Pb2ZnSe2Te (Immm)

Pb2ZnSe2Te was derived from Cd2ZnSe2Te (Immm; itself made from CdSe by substitution) by replacing Cd by Pb.

How was it computed?
Structure relaxed by PBEsol in the program VASP. Relaxed separately: the machine-learned potential PET-OMat-S.

Computing times, on virtual CPUs of a shared server
Method | k-points | One run
PBEsol (VASP) | 10×10×10 | 3.9 min on 4 CPUs
PET-OMat-S | n/a | under 1 s on 1 CPU
One run is the wall time to compute the 6-atom cell from scratch, at fixed geometry with those k-points, plus any analysis of its bands, orbitals and charges, which differs between methods.

A machine-learned potential finds that this structure, once disturbed, distorts and gains at least 60 meV per atom. The density of states is a broadened average over interpolated bands, and can be 20% or more from the value at the Fermi level itself. The orbitals' densities at the program's own Fermi level add up to more than the PBEsol density of states. Two such values in three are over 10% too low, and some by half.

Where are the atoms?
The crystal is orthorhombic (Immm). Its primitive cell in extended XYZ format, in Å:
6
Lattice="-4.1459 0 0 0 5.9811 0 2.073 -2.9905 -6.3529" pbc="T T T"
Zn 0 0 0
Se -2.073 0 -1.744
Se 0 2.991 -4.608
Pb 0 0 -4.042
Pb -2.073 2.991 -2.311
Te 0 2.991 0

What does the calculation predict?
Method | Formation energy (eV/atom) | Volume per atom (Å³) | Density of states at E_F (states/eV per atom)
PBEsol | −0.364 | 26.26 | 0.10
PET-OMat-S | −0.396 | 27.81 | n/a

It has no band gap in PBEsol.

What is known of its stability?
At 0 K, PET-OMat-S finds it unstable against strain.